Tetragonal Cd2MgSSe2 from first principles

Cd2MgSSe2 was built from Cd2HgSSe2 (I-4m2; itself made from CdSe by substitution) by replacing Hg by Mg.

Method
Structure relaxed by PBE in our DFT code. Also run on that structure: the hybrid PBE0 (VASP). Relaxed separately: the machine-learned potential SevenNet-l3i5 and r2SCAN (our DFT code).

Computing times, on virtual CPUs of a shared Intel Xeon (Granite Rapids) server
Method | k-points | One run
PBE (our DFT code) | 6×6×6 | 62 s on 1 CPU
r2SCAN (our DFT code) | 6×6×6 | 46 s on 1 CPU
PBE0 (VASP) | 3×3×3 | not given
SevenNet-l3i5 | n/a | under 1 s on 1 CPU
One run is the wall time to compute the 6-atom cell from scratch, at fixed geometry with those k-points, plus any analysis of its bands, orbitals and charges, which differs between methods.

The formation energy's elemental references include the S8 molecule.

Properties
Property | PBE | PBE0 | SevenNet-l3i5 | r2SCAN
Band gap (eV) | 1.27 | 2.91 | n/a | 1.85
Formation energy (eV/atom) | −0.843 | n/a | −0.833 | −1.015
Volume per atom (Å³) | 27.51 | n/a | 27.71 | 26.79
Mean static permittivity | n/a | n/a | n/a | 8.4
Bulk modulus (GPa) | 47 | n/a | 48 | 54
Harmonic-mean electron mass (m_e) | 0.133 | n/a | n/a | 0.168
Harmonic-mean hole mass (m_e) | 0.32 | n/a | n/a | 0.39
Mean electronic permittivity | n/a | n/a | n/a | 5.28
Shear modulus (GPa) | 16 | n/a | 17 | 17

In PBE the gap is direct; the valence edge is mainly Se p and S p.

Stability
At 0 K, PBE finds no imaginary vibration at the zone centre.

Structure
The crystal is tetragonal (I-4m2). Its primitive cell in POSCAR format:
Cd2MgSSe2
1.0
0 -4.276 0
-4.276 0 0
2.138 -2.138 -9.0281
S Se Cd Mg
1 2 2 1
Direct
0.25 0.25 0.5
0.5813 0.9187 0.8374
0.9187 0.5813 0.1626
0.6699 0.3301 0.6602
0.3301 0.6699 0.3398
0 0 0

Mg has 4 Se at 2.59 Å; Cd has 2 S at 2.58 and 2 Se at 2.67 Å.